Tetragonal In3BP4 from first principles

This crystal was modelled from Ga3BP4 (P-4m2; itself made from GaP by substitution) by replacing Ga by In.

How was it computed?
r2SCAN: meta-GGA DFT (VASP), gave the structure
HSE06: hybrid DFT (VASP), at the r2SCAN geometry
PBEsol: plane-wave DFT (Quantum ESPRESSO), relaxed for itself

Computing times, on virtual CPUs of a shared Intel Xeon server
Method | k-points | One run
r2SCAN (VASP) | 7×7×2 | not given
PBEsol (Quantum ESPRESSO) | 7×7×2 | 4.8 min on 1 CPU
MS2 (GPAW) | 7×7×2 | not given
TM (VASP) | 7×7×2 | not given
r2SCAN0 (VASP) | 4×4×1 | not given
HSE06 (VASP) | 4×4×1 | not given
One run is the wall time to compute the 8-atom cell from scratch, at fixed geometry with those k-points, plus any analysis of its bands, orbitals and charges, which differs between methods.

The formation energy's elemental references include orthorhombic P.

Where are the atoms?
The crystal is tetragonal (P-4m2). Its primitive cell in POSCAR format:
In3BP4
1.0
3.8715 0 0
0 3.8715 0
0 0 11.6
B P In
1 4 3
Direct
0.5 0.5 0.5
0.5 0 0.4121
0 0.5 0.1368
0.5 0 0.8632
0 0.5 0.5879
0 0 0.7268
0 0 0.2732
0.5 0.5 0

What does the calculation predict?
Property | r2SCAN | HSE06 | PBEsol
Band gap (eV) | 0.49 | 1.01 | 0.19
Formation energy (eV/atom) | −0.094 | n/a | 0.016
Volume per atom (Å³) | 21.73 | n/a | 21.33
Bulk modulus (GPa) | n/a | n/a | 80

In r2SCAN the gap is nearly direct; the valence edge is mainly P p; the conduction edge is mainly B s and P s. r2SCAN0 typically makes a semiconductor's gap 0.7 eV too wide. The hybrid r2SCAN0 in the program VASP disagrees on the band gap, giving 1.75 eV.

What is known of its stability?
At 0 K, r2SCAN finds no imaginary vibration at the zone centre.